Relaxed structures from a DFT study of Mg on Si's site in Si (Fd-3m)

They can include metastable forms and reference structures, such as a clean host or a free molecule. Learned potentials proposed many of the starting structures, and made any amorphous part.

A periodic cell (MgSi53), relaxed in r2SCAN with forces of up to 0.13 eV/Å left:
54
Lattice="8.1665 -8.1665 0 8.1665 0 8.1665 0 -8.1665 8.1665" pbc="T T T"
Si 4.772 -3.394 2.055
Si 7.31 -5.931 2.267
Si 2.234 -0.852 2.268
Si 8.83 -10.248 3.434
Si 6.085 -7.501 3.433
Si 3.399 -4.767 3.402
Si 7.494 -8.838 4.771
Si 4.744 -6.128 4.79
Si 10.218 -6.114 4.772
Si 2.038 -3.425 4.791
Si 7.503 -3.366 4.789
Si 4.799 -0.663 4.787
Si 8.88 -12.947 6.137
Si 6.128 -10.203 6.126
Si 11.588 -10.212 6.115
Si 8.856 -7.477 6.126
Si 3.386 -7.449 6.137
Si 6.121 -4.745 6.115
Si 7.519 -11.555 7.468
Si 4.777 -8.813 7.469
Si 10.224 -8.844 7.471
Si 2.048 -6.12 7.496
Si 7.489 -6.108 7.472
Si 12.938 -6.139 7.468
Si 4.771 -3.396 7.504
Si 10.194 -3.394 7.469
Si 7.486 -0.676 7.482
Si 6.137 -12.922 8.793
Si 11.569 -12.93 8.79
Si 3.411 -10.196 8.794
Si 8.863 -10.195 8.846
Si 14.306 -10.193 8.792
Si 6.138 -7.469 8.846
Si 11.574 -7.481 8.844
Si 8.851 -4.758 8.845
Mg 8.85 -15.652 9.049
Si 10.238 -11.562 10.181
Si 12.944 -8.852 10.179
Si 7.503 -8.829 10.199
Si 4.77 -6.097 10.181
Si 10.21 -6.123 10.2
Si 7.479 -3.389 10.18
Si 11.628 -15.618 11.599
Si 8.883 -12.872 11.598
Si 14.305 -12.923 11.561
Si 6.146 -10.187 11.565
Si 11.577 -10.193 11.561
Si 8.856 -7.477 11.577
Si 12.939 -11.56 12.916
Si 10.22 -8.836 12.936
Si 7.495 -6.114 12.936
Si 14.32 -15.67 14.293
Si 11.582 -12.917 14.292
Si 8.833 -10.177 14.294

A periodic cell (MgSi53, net moment 2 μB), relaxed in r2SCAN with forces of up to 0.10 eV/Å left:
54
Lattice="8.1665 -8.1665 0 8.1665 0 8.1665 0 -8.1665 8.1665" pbc="T T T"
Si 4.764 -3.402 2.034
Si 7.326 -5.968 2.207
Si 2.198 -0.839 2.207
Si 8.826 -10.243 3.42
Si 6.09 -7.506 3.419
Si 3.398 -4.769 3.397
Si 7.489 -8.844 4.756
Si 4.747 -6.133 4.768
Si 10.209 -6.124 4.757
Si 2.034 -3.422 4.771
Si 7.493 -3.384 4.768
Si 4.78 -0.673 4.765
Si 8.865 -12.942 6.126
Si 6.125 -10.208 6.117
Si 11.571 -10.209 6.111
Si 3.394 -7.465 6.125
Si 8.848 -7.484 6.117
Si 6.123 -4.761 6.111
Si 2.088 -6.082 7.447
Si 7.413 -0.75 7.424
Si 7.502 -11.565 7.465
Si 4.769 -8.83 7.463
Si 10.211 -8.847 7.468
Si 7.486 -6.12 7.468
Si 12.927 -6.133 7.468
Si 4.761 -3.405 7.475
Si 10.201 -3.405 7.468
Si 6.11 -12.91 8.811
Si 11.574 -12.926 8.807
Si 3.424 -10.221 8.811
Si 8.85 -10.204 8.839
Si 14.278 -10.221 8.816
Si 6.13 -7.483 8.838
Si 11.565 -7.485 8.839
Si 8.847 -4.766 8.839
Mg 8.838 -15.66 8.966
Si 10.224 -11.565 10.178
Si 12.929 -8.853 10.18
Si 7.493 -8.841 10.194
Si 4.768 -6.11 10.177
Si 10.204 -6.127 10.196
Si 7.478 -3.403 10.181
Si 11.605 -15.625 11.58
Si 8.875 -12.894 11.581
Si 14.296 -12.932 11.56
Si 6.133 -10.2 11.56
Si 11.569 -10.203 11.56
Si 8.848 -7.485 11.569
Si 12.934 -11.566 12.912
Si 10.215 -8.839 12.923
Si 7.492 -6.12 12.924
Si 14.299 -15.654 14.284
Si 11.574 -12.926 14.281
Si 8.849 -10.197 14.285

A periodic cell (MgSi53, charge +2), relaxed in r2SCAN:
54
Lattice="8.1665 -8.1665 0 8.1665 0 8.1665 0 -8.1665 8.1665" pbc="T T T"
Si 4.765 -3.4 2.07
Si 7.256 -5.903 2.282
Si 2.263 -0.906 2.28
Si 8.796 -10.247 3.418
Si 6.085 -7.536 3.419
Si 3.389 -4.779 3.387
Si 7.491 -8.843 4.778
Si 4.747 -6.116 4.771
Si 10.207 -6.125 4.777
Si 2.053 -3.424 4.774
Si 7.472 -3.382 4.768
Si 4.778 -0.691 4.765
Si 8.844 -12.939 6.12
Si 6.123 -10.21 6.119
Si 11.568 -10.205 6.113
Si 3.398 -7.483 6.117
Si 8.849 -7.484 6.121
Si 6.128 -4.764 6.112
Si 2.124 -6.048 7.428
Si 7.335 -0.829 7.366
Si 7.513 -11.547 7.468
Si 4.787 -8.82 7.467
Si 10.21 -8.845 7.467
Si 7.489 -6.121 7.466
Si 12.91 -6.138 7.475
Si 4.758 -3.408 7.469
Si 10.197 -3.422 7.476
Si 6.112 -12.905 8.777
Si 11.579 -12.92 8.829
Si 3.428 -10.218 8.776
Si 8.856 -10.193 8.837
Si 14.262 -10.237 8.849
Si 6.141 -7.476 8.836
Si 11.557 -7.489 8.836
Si 8.844 -4.775 8.837
Mg 8.818 -15.672 8.924
Si 10.231 -11.541 10.175
Si 12.906 -8.854 10.183
Si 7.502 -8.83 10.185
Si 4.791 -6.104 10.175
Si 10.201 -6.131 10.189
Si 7.477 -3.427 10.183
Si 6.147 -10.183 11.547
Si 11.606 -15.591 11.57
Si 8.91 -12.892 11.569
Si 14.291 -12.927 11.572
Si 11.573 -10.208 11.572
Si 8.85 -7.483 11.558
Si 12.935 -11.565 12.922
Si 10.217 -8.829 12.909
Si 7.501 -6.119 12.909
Si 14.297 -15.621 14.27
Si 11.578 -12.923 14.281
Si 8.886 -10.199 14.272

A periodic cell (MgSi53, charge -1, net moment 1 μB), relaxed in r2SCAN with forces of up to 0.11 eV/Å left:
54
Lattice="8.1665 -8.1665 0 8.1665 0 8.1665 0 -8.1665 8.1665" pbc="T T T"
Si 4.77 -3.396 2.035
Si 7.359 -5.972 2.217
Si 2.191 -0.807 2.215
Si 8.849 -10.237 3.436
Si 6.098 -7.483 3.434
Si 3.406 -4.761 3.412
Si 7.496 -8.837 4.763
Si 4.748 -6.136 4.785
Si 10.219 -6.114 4.766
Si 2.03 -3.42 4.787
Si 7.511 -3.37 4.787
Si 4.794 -0.655 4.784
Si 8.882 -12.943 6.139
Si 6.131 -10.201 6.127
Si 11.587 -10.211 6.12
Si 8.856 -7.477 6.13
Si 3.391 -7.45 6.138
Si 6.121 -4.746 6.12
Si 7.508 -11.565 7.472
Si 4.767 -8.824 7.472
Si 10.224 -8.844 7.477
Si 2.051 -6.117 7.477
Si 7.489 -6.108 7.477
Si 12.946 -6.128 7.473
Si 4.769 -3.397 7.505
Si 10.205 -3.386 7.474
Si 7.485 -0.677 7.467
Si 6.129 -12.916 8.831
Si 11.565 -12.934 8.796
Si 3.418 -10.202 8.832
Si 8.857 -10.2 8.849
Si 14.308 -10.19 8.793
Si 6.133 -7.476 8.848
Si 11.58 -7.478 8.848
Si 8.854 -4.752 8.848
Mg 8.846 -15.652 9.024
Si 10.229 -11.571 10.187
Si 7.497 -8.836 10.206
Si 12.956 -8.846 10.184
Si 4.761 -6.105 10.186
Si 10.214 -6.119 10.205
Si 7.486 -3.377 10.185
Si 11.618 -15.633 11.603
Si 8.867 -12.879 11.606
Si 14.305 -12.923 11.556
Si 6.136 -10.197 11.575
Si 11.577 -10.193 11.556
Si 8.855 -7.477 11.58
Si 12.94 -11.559 12.913
Si 10.222 -8.84 12.936
Si 7.491 -6.112 12.936
Si 14.315 -15.669 14.298
Si 11.583 -12.916 14.294
Si 8.831 -10.181 14.3

A periodic cell (MgSi53, charge +1, net moment 1 μB), relaxed in r2SCAN:
54
Lattice="8.1665 -8.1665 0 8.1665 0 8.1665 0 -8.1665 8.1665" pbc="T T T"
Si 4.766 -3.4 2.057
Si 7.286 -5.931 2.261
Si 2.235 -0.878 2.259
Si 8.808 -10.25 3.421
Si 6.083 -7.522 3.421
Si 3.392 -4.775 3.389
Si 7.489 -8.844 4.772
Si 4.744 -6.125 4.774
Si 10.209 -6.123 4.77
Si 2.042 -3.426 4.776
Si 7.486 -3.38 4.77
Si 4.783 -0.679 4.768
Si 8.862 -12.944 6.121
Si 6.122 -10.21 6.118
Si 11.575 -10.211 6.107
Si 3.391 -7.466 6.12
Si 8.849 -7.483 6.12
Si 6.122 -4.756 6.107
Si 7.397 -0.767 7.412
Si 7.514 -11.554 7.463
Si 4.779 -8.819 7.462
Si 10.215 -8.848 7.464
Si 2.08 -6.09 7.458
Si 7.485 -6.117 7.464
Si 12.919 -6.141 7.468
Si 4.759 -3.407 7.481
Si 10.193 -3.414 7.468
Si 6.121 -12.916 8.779
Si 11.57 -12.929 8.804
Si 3.417 -10.211 8.778
Si 8.856 -10.197 8.836
Si 14.274 -10.225 8.821
Si 6.136 -7.476 8.836
Si 11.561 -7.489 8.836
Si 8.844 -4.771 8.837
Mg 8.821 -15.676 8.962
Si 10.231 -11.555 10.173
Si 12.92 -8.856 10.179
Si 7.499 -8.833 10.188
Si 4.777 -6.104 10.173
Si 10.203 -6.13 10.191
Si 7.475 -3.413 10.179
Si 11.611 -15.608 11.575
Si 8.894 -12.888 11.576
Si 14.294 -12.93 11.563
Si 6.143 -10.188 11.55
Si 11.57 -10.204 11.563
Si 8.85 -7.483 11.562
Si 12.934 -11.566 12.914
Si 10.217 -8.834 12.918
Si 7.496 -6.119 12.918
Si 14.3 -15.645 14.273
Si 11.578 -12.923 14.281
Si 8.86 -10.197 14.274

A periodic cell (MgSi127), relaxed in r2SCAN:
128
Lattice="10.8887 -10.8887 0 10.8887 0 10.8887 0 -10.8887 10.8887" pbc="T T T"
Si 7.492 -6.133 2.051
Si 4.757 -3.395 2.051
Si 2.175 -0.805 2.25
Si 10.077 -8.72 2.251
Si 11.548 -12.964 3.44
Si 8.807 -10.23 3.444
Si 6.125 -7.497 3.403
Si 3.391 -4.762 3.402
Si 10.202 -11.575 4.793
Si 7.463 -8.852 4.796
Si 12.937 -8.841 4.794
Si 4.764 -6.124 4.762
Si 10.213 -6.103 4.795
Si 2.036 -3.424 4.795
Si 7.485 -3.404 4.761
Si 4.788 -0.675 4.797
Si 11.565 -15.658 6.136
Si 8.839 -12.939 6.144
Si 14.29 -12.929 6.129
Si 6.119 -10.212 6.136
Si 11.569 -10.208 6.136
Si 3.403 -7.486 6.121
Si 8.848 -7.487 6.13
Si 6.124 -4.764 6.123
Si 10.207 -14.298 7.499
Si 7.48 -11.57 7.498
Si 12.931 -11.569 7.496
Si 4.77 -8.849 7.477
Si 10.209 -8.846 7.496
Si 15.659 -8.844 7.499
Si 2.039 -6.121 7.479
Si 7.485 -6.124 7.493
Si 12.932 -6.118 7.499
Si 4.763 -3.404 7.493
Si 10.209 -3.408 7.477
Si 7.478 -0.68 7.476
Si 11.602 -18.371 8.832
Si 14.292 -15.658 8.85
Si 17.017 -12.933 8.849
Si 3.409 -10.174 8.829
Si 6.12 -7.484 8.85
Si 8.844 -4.759 8.85
Si 8.85 -15.661 8.861
Si 6.117 -12.928 8.86
Si 11.571 -12.933 8.854
Si 8.844 -10.207 8.854
Si 14.295 -10.209 8.854
Si 11.568 -7.482 8.855
Si 10.234 -17.022 10.204
Si 7.489 -14.289 10.212
Si 12.934 -14.294 10.211
Si 10.21 -11.568 10.21
Si 15.655 -11.573 10.211
Si 4.757 -11.543 10.202
Si 18.383 -8.873 10.202
Si 2.108 -8.787 10.164
Si 7.484 -8.843 10.21
Si 12.93 -8.847 10.209
Si 4.777 -6.112 10.222
Si 10.204 -6.122 10.211
Si 15.65 -6.126 10.212
Si 7.471 -3.417 10.222
Si 12.905 -3.392 10.204
Si 10.14 -0.742 10.162
Si 8.866 -18.394 11.545
Si 14.31 -18.357 11.54
Si 3.385 -12.91 11.545
Si 19.716 -12.948 11.54
Mg 11.566 -21.098 11.613
Si 6.125 -15.653 11.563
Si 11.574 -15.654 11.574
Si 17.013 -15.653 11.566
Si 8.849 -12.928 11.574
Si 14.294 -12.934 11.573
Si 6.125 -10.203 11.574
Si 11.569 -10.208 11.573
Si 17.014 -10.213 11.573
Si 8.844 -7.482 11.573
Si 14.29 -7.487 11.574
Si 11.564 -4.762 11.573
Si 12.945 -17.014 12.921
Si 10.214 -14.29 12.929
Si 15.655 -14.294 12.934
Si 7.489 -11.564 12.929
Si 12.932 -11.571 12.931
Si 18.374 -11.583 12.921
Si 15.65 -8.852 12.929
Si 4.765 -8.832 12.922
Si 10.207 -8.845 12.931
Si 7.484 -6.121 12.934
Si 12.925 -6.126 12.929
Si 10.195 -3.4 12.92
Si 14.332 -21.074 14.333
Si 17.015 -18.374 14.296
Si 11.592 -18.339 14.33
Si 8.857 -15.655 14.29
Si 14.291 -15.653 14.296
Si 19.737 -15.65 14.295
Si 6.124 -12.92 14.291
Si 11.57 -12.929 14.295
Si 17.014 -12.93 14.296
Si 8.849 -10.207 14.295
Si 14.29 -10.209 14.295
Si 11.568 -7.486 14.295
Si 15.655 -17.011 15.657
Si 12.933 -14.288 15.656
Si 18.373 -14.292 15.657
Si 10.209 -11.568 15.654
Si 15.65 -11.571 15.657
Si 7.49 -8.844 15.656
Si 12.929 -8.848 15.653
Si 10.207 -6.126 15.656
Si 17.019 -21.09 17.025
Si 14.3 -18.365 17.032
Si 19.744 -18.381 17.024
Si 17.014 -15.652 17.024
Si 11.575 -15.647 17.024
Si 8.845 -12.932 17.009
Si 14.284 -12.923 17.024
Si 11.569 -10.209 17.017
Si 18.379 -17.017 18.38
Si 15.649 -14.287 18.38
Si 12.925 -11.562 18.39
Si 10.215 -8.853 18.391
Si 19.728 -21.132 19.715
Si 17.023 -18.376 19.749
Si 14.289 -15.642 19.749
Si 11.535 -12.935 19.718

A periodic cell (MgSi127, charge +1, net moment 1 μB), relaxed in r2SCAN:
128
Lattice="10.8887 -10.8887 0 10.8887 0 10.8887 0 -10.8887 10.8887" pbc="T T T"
Si 7.48 -6.12 2.06
Si 4.77 -3.408 2.06
Si 10.038 -8.697 2.242
Si 2.196 -0.847 2.242
Si 11.54 -12.967 3.44
Si 8.807 -10.236 3.443
Si 6.122 -7.495 3.403
Si 3.394 -4.767 3.402
Si 10.206 -11.571 4.799
Si 7.459 -8.847 4.798
Si 12.931 -8.847 4.794
Si 4.76 -6.129 4.771
Si 10.205 -6.105 4.79
Si 2.042 -3.429 4.797
Si 7.49 -3.399 4.77
Si 4.785 -0.684 4.791
Si 11.563 -15.661 6.137
Si 8.839 -12.939 6.142
Si 14.291 -12.931 6.126
Si 6.117 -10.214 6.138
Si 11.569 -10.208 6.144
Si 3.399 -7.49 6.128
Si 8.847 -7.487 6.126
Si 6.126 -4.763 6.121
Si 10.209 -14.297 7.496
Si 7.481 -11.569 7.495
Si 12.935 -11.574 7.497
Si 4.772 -8.848 7.483
Si 10.204 -8.843 7.497
Si 15.656 -8.847 7.495
Si 2.042 -6.12 7.485
Si 7.484 -6.124 7.496
Si 12.93 -6.122 7.495
Si 4.765 -3.406 7.496
Si 10.205 -3.408 7.486
Si 7.479 -0.684 7.484
Si 11.592 -18.366 8.84
Si 3.416 -10.184 8.837
Si 8.848 -15.657 8.856
Si 14.293 -15.659 8.851
Si 6.122 -12.93 8.855
Si 11.567 -12.931 8.852
Si 17.018 -12.933 8.852
Si 8.846 -10.21 8.852
Si 14.291 -10.206 8.851
Si 6.119 -7.484 8.851
Si 11.572 -7.487 8.852
Si 8.845 -4.759 8.853
Si 10.088 -0.796 10.144
Si 10.228 -17.01 10.21
Si 7.489 -14.289 10.213
Si 12.935 -14.289 10.208
Si 10.209 -11.569 10.214
Si 15.648 -11.574 10.208
Si 4.769 -11.549 10.209
Si 18.365 -8.862 10.213
Si 2.126 -8.769 10.167
Si 7.489 -8.842 10.208
Si 12.93 -8.848 10.215
Si 4.785 -6.105 10.221
Si 10.204 -6.129 10.208
Si 15.65 -6.127 10.213
Si 7.462 -3.427 10.221
Si 12.916 -3.411 10.213
Si 8.842 -18.369 11.544
Si 3.41 -12.935 11.543
Mg 11.562 -21.104 11.617
Si 14.323 -18.345 11.554
Si 6.125 -15.653 11.557
Si 17.011 -15.655 11.574
Si 11.574 -15.645 11.573
Si 19.696 -12.97 11.573
Si 8.847 -12.93 11.574
Si 14.292 -12.932 11.574
Si 6.134 -10.204 11.573
Si 11.569 -10.209 11.574
Si 17.002 -10.213 11.574
Si 8.846 -7.485 11.574
Si 14.291 -7.486 11.574
Si 11.565 -4.776 11.574
Si 12.943 -17.003 12.922
Si 10.214 -14.284 12.931
Si 15.652 -14.294 12.933
Si 7.494 -11.563 12.932
Si 12.931 -11.57 12.935
Si 18.355 -11.579 12.93
Si 15.646 -8.851 12.934
Si 4.776 -8.835 12.923
Si 10.208 -8.847 12.935
Si 7.484 -6.125 12.933
Si 12.927 -6.132 12.934
Si 10.199 -3.421 12.93
Si 14.322 -21.07 14.318
Si 17.018 -18.374 14.3
Si 11.597 -18.348 14.316
Si 19.732 -15.661 14.302
Si 8.857 -15.648 14.288
Si 14.292 -15.649 14.3
Si 6.13 -12.921 14.288
Si 11.572 -12.93 14.297
Si 17.005 -12.935 14.302
Si 8.848 -10.205 14.297
Si 14.291 -10.212 14.297
Si 11.567 -7.487 14.297
Si 15.654 -17.012 15.658
Si 12.931 -14.287 15.661
Si 18.373 -14.293 15.658
Si 10.213 -11.565 15.654
Si 15.649 -11.57 15.663
Si 7.49 -8.847 15.662
Si 12.93 -8.848 15.655
Si 10.208 -6.129 15.663
Si 17.019 -21.091 17.023
Si 14.298 -18.368 17.027
Si 19.738 -18.377 17.026
Si 17.014 -15.653 17.02
Si 11.577 -15.648 17.023
Si 8.853 -12.924 17.015
Si 14.289 -12.928 17.026
Si 11.57 -10.208 17.016
Si 18.375 -17.013 18.383
Si 15.654 -14.291 18.383
Si 12.931 -11.558 18.387
Si 10.219 -8.848 18.388
Si 19.725 -21.102 19.725
Si 17.015 -18.374 19.742
Si 14.292 -15.65 19.742
Si 11.566 -12.938 19.728

A periodic cell (MgSi127, charge -1, net moment 1 μB), relaxed in r2SCAN:
128
Lattice="10.8887 -10.8887 0 10.8887 0 10.8887 0 -10.8887 10.8887" pbc="T T T"
Si 7.472 -6.11 2.034
Si 4.774 -3.412 2.038
Si 10.095 -8.731 2.145
Si 2.112 -0.75 2.13
Si 11.601 -12.95 3.426
Si 8.838 -10.21 3.419
Si 6.132 -7.488 3.401
Si 3.406 -4.763 3.406
Si 10.22 -11.575 4.76
Si 7.479 -8.855 4.775
Si 12.938 -8.858 4.76
Si 4.765 -6.129 4.764
Si 10.217 -6.117 4.775
Si 2.036 -3.417 4.781
Si 7.491 -3.403 4.764
Si 4.78 -0.674 4.78
Si 11.572 -15.651 6.125
Si 8.851 -12.925 6.126
Si 14.296 -12.933 6.125
Si 6.124 -10.21 6.127
Si 11.571 -10.209 6.125
Si 3.402 -7.487 6.129
Si 8.851 -7.488 6.123
Si 6.127 -4.765 6.125
Si 10.208 -14.293 7.487
Si 7.484 -11.571 7.49
Si 12.933 -11.571 7.487
Si 4.773 -8.853 7.479
Si 10.21 -8.848 7.488
Si 15.655 -8.846 7.487
Si 2.034 -6.107 7.47
Si 7.489 -6.127 7.487
Si 12.933 -6.121 7.489
Si 4.765 -3.403 7.49
Si 10.215 -3.411 7.479
Si 7.47 -0.673 7.469
Si 11.584 -18.349 8.821
Si 14.293 -15.657 8.848
Si 11.571 -12.931 8.848
Si 17.019 -12.93 8.848
Si 3.412 -10.194 8.842
Si 8.846 -10.207 8.849
Si 14.293 -10.208 8.848
Si 6.124 -7.486 8.848
Si 11.57 -7.484 8.849
Si 8.849 -4.762 8.848
Si 8.849 -15.651 8.852
Si 6.118 -12.923 8.857
Si 2.122 -8.737 10.118
Si 10.1 -0.76 10.118
Si 10.213 -17.016 10.207
Si 7.482 -14.292 10.21
Si 12.932 -14.293 10.209
Si 4.748 -11.568 10.221
Si 10.208 -11.57 10.21
Si 15.655 -11.57 10.209
Si 18.379 -8.851 10.207
Si 7.484 -8.847 10.211
Si 12.932 -8.845 10.21
Si 4.779 -6.112 10.217
Si 10.21 -6.122 10.212
Si 15.654 -6.119 10.21
Si 7.474 -3.417 10.216
Si 12.93 -3.386 10.221
Mg 11.572 -21.1 11.57
Si 8.825 -18.351 11.573
Si 14.313 -18.357 11.558
Si 11.571 -15.657 11.57
Si 17.014 -15.652 11.572
Si 6.123 -15.649 11.575
Si 19.719 -12.951 11.558
Si 3.415 -12.941 11.605
Si 8.845 -12.931 11.572
Si 14.294 -12.931 11.57
Si 6.119 -10.207 11.571
Si 11.569 -10.207 11.571
Si 17.018 -10.209 11.57
Si 8.846 -7.484 11.57
Si 14.293 -7.483 11.572
Si 11.568 -4.757 11.572
Si 12.935 -17.018 12.928
Si 10.211 -14.293 12.93
Si 15.655 -14.292 12.935
Si 7.483 -11.568 12.932
Si 12.932 -11.57 12.932
Si 18.38 -11.572 12.928
Si 4.752 -8.854 12.935
Si 10.207 -8.845 12.933
Si 15.655 -8.848 12.93
Si 7.485 -6.123 12.936
Si 12.93 -6.121 12.932
Si 10.216 -3.39 12.936
Si 14.313 -21.127 14.314
Si 11.573 -18.364 14.308
Si 17.01 -18.379 14.29
Si 8.851 -15.658 14.29
Si 14.29 -15.653 14.293
Si 19.741 -15.647 14.29
Si 6.125 -12.933 14.294
Si 11.57 -12.931 14.293
Si 17.016 -12.927 14.292
Si 8.845 -10.208 14.293
Si 14.293 -10.207 14.293
Si 11.57 -7.483 14.293
Si 15.653 -17.015 15.656
Si 12.933 -14.29 15.657
Si 18.377 -14.29 15.656
Si 10.21 -11.567 15.654
Si 15.652 -11.571 15.657
Si 7.484 -8.845 15.656
Si 12.929 -8.848 15.654
Si 10.207 -6.122 15.656
Si 17.013 -21.099 17.013
Si 14.288 -18.377 17.014
Si 19.739 -18.376 17.016
Si 11.571 -15.65 17.015
Si 17.013 -15.651 17.017
Si 8.849 -12.929 17.017
Si 14.287 -12.925 17.022
Si 11.569 -10.207 17.018
Si 18.376 -17.014 18.379
Si 15.651 -14.289 18.38
Si 12.926 -11.564 18.387
Si 10.209 -8.847 18.382
Si 19.711 -21.111 19.71
Si 17.014 -18.375 19.741
Si 14.285 -15.643 19.746
Si 11.556 -12.938 19.73

A periodic cell (MgSi53, charge -2), relaxed in r2SCAN with forces of up to 0.11 eV/Å left:
54
Lattice="8.1665 -8.1665 0 8.1665 0 8.1665 0 -8.1665 8.1665" pbc="T T T"
Si 4.758 -3.374 2.031
Si 7.391 -5.995 2.132
Si 2.105 -0.718 2.109
Si 8.895 -10.208 3.423
Si 6.136 -7.457 3.421
Si 3.426 -4.756 3.428
Si 7.512 -8.837 4.75
Si 4.777 -6.147 4.78
Si 10.227 -6.123 4.751
Si 2.037 -3.406 4.779
Si 7.533 -3.39 4.785
Si 4.791 -0.654 4.774
Si 8.893 -12.919 6.143
Si 6.139 -10.187 6.131
Si 11.588 -10.202 6.133
Si 8.86 -7.471 6.134
Si 3.417 -7.438 6.144
Si 6.131 -4.747 6.135
Si 2.093 -6.072 7.448
Si 7.452 -0.706 7.438
Si 7.498 -11.564 7.486
Si 4.764 -8.832 7.491
Si 10.224 -8.836 7.49
Si 7.496 -6.107 7.494
Si 12.95 -6.11 7.484
Si 4.774 -3.391 7.516
Si 10.218 -3.373 7.489
Si 11.577 -12.925 8.818
Si 14.313 -10.192 8.813
Mg 8.823 -15.613 8.909
Si 6.103 -12.885 8.875
Si 3.409 -10.19 8.883
Si 8.857 -10.198 8.861
Si 6.131 -7.473 8.862
Si 11.587 -7.47 8.861
Si 8.862 -4.744 8.861
Si 10.224 -11.573 10.206
Si 7.496 -8.833 10.222
Si 12.968 -8.835 10.203
Si 4.755 -6.113 10.212
Si 10.222 -6.109 10.222
Si 7.502 -3.368 10.209
Si 11.595 -15.677 11.589
Si 8.847 -12.909 11.594
Si 14.31 -12.921 11.569
Si 6.144 -10.209 11.591
Si 11.577 -10.184 11.569
Si 8.859 -7.472 11.593
Si 12.944 -11.553 12.925
Si 10.225 -8.832 12.954
Si 7.496 -6.107 12.954
Si 14.298 -15.67 14.302
Si 11.575 -12.914 14.297
Si 8.828 -10.192 14.306

A periodic cell (MgSi53, charge -2), relaxed in r2SCAN with forces of up to 0.13 eV/Å left:
54
Lattice="8.1665 -8.1665 0 8.1665 0 8.1665 0 -8.1665 8.1665" pbc="T T T"
Si 4.792 -3.435 2.028
Si 7.431 -6.075 2.107
Si 2.145 -0.795 2.122
Si 8.892 -10.25 3.424
Si 6.133 -7.475 3.415
Si 3.419 -4.788 3.421
Si 7.502 -8.867 4.74
Si 10.224 -6.149 4.742
Si 4.774 -6.17 4.777
Si 2.029 -3.443 4.786
Si 7.53 -3.418 4.777
Si 4.79 -0.675 4.779
Si 8.892 -12.965 6.141
Si 6.144 -10.229 6.124
Si 11.584 -10.231 6.132
Si 3.416 -7.477 6.135
Si 8.855 -7.501 6.119
Si 6.126 -4.77 6.131
Si 2.086 -6.123 7.445
Si 7.451 -0.747 7.43
Si 7.502 -11.607 7.482
Si 4.764 -8.876 7.482
Si 10.217 -8.862 7.483
Si 7.492 -6.138 7.485
Si 12.962 -6.146 7.479
Si 4.767 -3.423 7.515
Si 10.232 -3.408 7.483
Si 11.567 -12.961 8.81
Si 14.306 -10.223 8.81
Si 6.125 -7.506 8.85
Si 11.591 -7.505 8.849
Si 8.86 -4.77 8.849
Mg 8.866 -15.71 8.924
Si 6.132 -12.947 8.874
Si 3.443 -10.254 8.888
Si 8.859 -10.235 8.851
Si 10.219 -11.61 10.202
Si 7.497 -8.865 10.206
Si 12.967 -8.863 10.202
Si 4.751 -6.146 10.203
Si 10.222 -6.141 10.205
Si 7.499 -3.397 10.202
Si 11.599 -15.708 11.586
Si 14.309 -12.955 11.559
Si 8.834 -12.945 11.585
Si 6.145 -10.231 11.59
Si 11.572 -10.216 11.555
Si 8.86 -7.504 11.579
Si 12.941 -11.584 12.912
Si 10.225 -8.864 12.943
Si 7.497 -6.142 12.943
Si 14.31 -15.701 14.299
Si 11.584 -12.953 14.29
Si 8.842 -10.229 14.296
